Relaxed structures: Cu2CdGeTe4

In Cu2CdGeTe4, one Cu atom in 8 was replaced by Ti or Cr. All runs used one cell of 32 atoms, in which the atoms and the lattice relaxed.

Cu2CdGeTe4 (I-42m), relaxed in r2SCAN+rVV10:
{"group": "I-42m", "cell": {"a": 6.154, "c": 11.904}, "sites": [["Cd", "2a", 0, 0, 0], ["Cu", "4d", 0, 0.5, 0.25], ["Ge", "2b", 0, 0, 0.5], ["Te", "8i", 0.2359, 0.2359, 0.3623]]}

Cu2CdGeTe4 (I-42m), relaxed in HSEsol:
{"group": "I-42m", "cell": {"a": 6.122, "c": 11.875}, "sites": [["Cd", "2a", 0, 0, 0], ["Cu", "4d", 0, 0.5, 0.25], ["Ge", "2b", 0, 0, 0.5], ["Te", "8i", 0.2349, 0.2349, 0.3638]]}

Ti substituting for Cu in Cu2CdGeTe4 (I-42m), 1 in 8, spin-polarized, relaxed in r2SCAN:
{"group": "I-4", "cell": {"a": 8.803, "c": 24.278}, "sites": [["Cd", "8g", 0.2417, 0.7503, 0.872], ["Cu", "2a", 0, 0, 0], ["Cu", "2c", 0, 0.5, 0.25], ["Cu", "2d", 0, 0.5, 0.75], ["Cu", "4e", 0, 0, 0.2512], ["Cu", "4f", 0, 0.5, 0.5043], ["Ge", "8g", 0.2466, 0.248, 0.8734], ["Te", "8g", 0.008, 0.263, 0.4408], ["Te", "8g", 0.0121, 0.2477, 0.9434], ["Te", "8g", 0.0122, 0.7514, 0.1955], ["Te", "8g", 0.0133, 0.7492, 0.6943], ["Ti", "2b", 0, 0, 0.5]]}

Ti substituting for Cu in Cu2CdGeTe4 (I-42m), 1 in 8, spin-polarized, relaxed in PBEsol (doubtful):
{"group": "I-4", "cell": {"a": 8.708, "c": 24.141}, "sites": [["Cd", "8g", 0.2407, 0.7491, 0.8717], ["Cu", "2a", 0, 0, 0], ["Cu", "2c", 0, 0.5, 0.25], ["Cu", "2d", 0, 0.5, 0.75], ["Cu", "4e", 0, 0, 0.2513], ["Cu", "4f", 0, 0.5, 0.5061], ["Ge", "8g", 0.2474, 0.7497, 0.1262], ["Te", "8g", 0.0022, 0.2596, 0.4439], ["Te", "8g", 0.0096, 0.7512, 0.196], ["Te", "8g", 0.0117, 0.2464, 0.9435], ["Te", "8g", 0.0124, 0.7492, 0.6951], ["Ti", "2b", 0, 0, 0.5]]}

Ti substituting for Cu in Cu2CdGeTe4 (I-42m), 1 in 8, spin-polarized, relaxed in r2SCAN+rVV10:
{"group": "I-4", "cell": {"a": 8.758, "c": 24.117}, "sites": [["Cd", "8g", 0.2417, 0.7504, 0.8719], ["Cu", "2a", 0, 0, 0], ["Cu", "2c", 0, 0.5, 0.25], ["Cu", "2d", 0, 0.5, 0.75], ["Cu", "4e", 0, 0, 0.2515], ["Cu", "4f", 0, 0.5, 0.5044], ["Ge", "8g", 0.2467, 0.2476, 0.8735], ["Te", "8g", 0.0075, 0.2633, 0.4408], ["Te", "8g", 0.012, 0.2475, 0.9435], ["Te", "8g", 0.012, 0.7516, 0.1957], ["Te", "8g", 0.0134, 0.749, 0.6943], ["Ti", "2b", 0, 0, 0.5]]}

Ti substituting for Cu in Cu2CdGeTe4 (I-42m), 1 in 8, spin-polarized, relaxed in HSE06 (doubtful):
{"group": "I-4", "cell": {"a": 8.837, "c": 24.317}, "sites": [["Cd", "8g", 0.2426, 0.7505, 0.8724], ["Cu", "2a", 0, 0, 0], ["Cu", "2c", 0, 0.5, 0.25], ["Cu", "2d", 0, 0.5, 0.75], ["Cu", "4e", 0, 0, 0.251], ["Cu", "4f", 0, 0.5, 0.504], ["Ge", "8g", 0.2455, 0.2487, 0.873], ["Te", "8g", 0.0122, 0.2638, 0.4388], ["Te", "8g", 0.0137, 0.7513, 0.1943], ["Te", "8g", 0.014, 0.7493, 0.6933], ["Te", "8g", 0.014, 0.2479, 0.9424], ["Ti", "2b", 0, 0, 0.5]]}

Cr substituting for Cu in Cu2CdGeTe4 (I-42m), 1 in 8, spin-polarized, relaxed in r2SCAN:
{"group": "I-4", "cell": {"a": 8.785, "c": 24.142}, "sites": [["Cd", "8g", 0.2458, 0.7513, 0.8734], ["Cr", "2b", 0, 0, 0.5], ["Cu", "2a", 0, 0, 0], ["Cu", "2c", 0, 0.5, 0.25], ["Cu", "2d", 0, 0.5, 0.75], ["Cu", "4e", 0, 0, 0.2518], ["Cu", "4f", 0, 0.5, 0.5019], ["Ge", "8g", 0.2472, 0.2477, 0.8737], ["Te", "8g", 0.0129, 0.2603, 0.4403], ["Te", "8g", 0.0137, 0.752, 0.1954], ["Te", "8g", 0.0139, 0.249, 0.9437], ["Te", "8g", 0.0141, 0.7489, 0.6936]]}

Cr substituting for Cu in Cu2CdGeTe4 (I-42m), 1 in 8, spin-polarized, relaxed in PBEsol:
{"group": "I-4", "cell": {"a": 8.707, "c": 23.925}, "sites": [["Cd", "8g", 0.2455, 0.7509, 0.8735], ["Cr", "2b", 0, 0, 0.5], ["Cu", "2a", 0, 0, 0], ["Cu", "2c", 0, 0.5, 0.25], ["Cu", "2d", 0, 0.5, 0.75], ["Cu", "4e", 0, 0, 0.2514], ["Cu", "4f", 0, 0.5, 0.5021], ["Ge", "8g", 0.2476, 0.2484, 0.8739], ["Te", "8g", 0.0102, 0.2588, 0.4417], ["Te", "8g", 0.0119, 0.7515, 0.1958], ["Te", "8g", 0.012, 0.7492, 0.6944], ["Te", "8g", 0.012, 0.2488, 0.9444]]}

Cr substituting for Cu in Cu2CdGeTe4 (I-42m), 1 in 8, spin-polarized, relaxed in r2SCAN+rVV10:
{"group": "I-4", "cell": {"a": 8.741, "c": 23.97}, "sites": [["Cd", "8g", 0.2458, 0.7513, 0.8734], ["Cr", "2b", 0, 0, 0.5], ["Cu", "2a", 0, 0, 0], ["Cu", "2c", 0, 0.5, 0.25], ["Cu", "2d", 0, 0.5, 0.75], ["Cu", "4e", 0, 0, 0.252], ["Cu", "4f", 0, 0.5, 0.502], ["Ge", "8g", 0.2472, 0.2475, 0.8738], ["Te", "8g", 0.0126, 0.2605, 0.4404], ["Te", "8g", 0.0135, 0.7521, 0.1956], ["Te", "8g", 0.0137, 0.2489, 0.9438], ["Te", "8g", 0.0142, 0.7488, 0.6936]]}
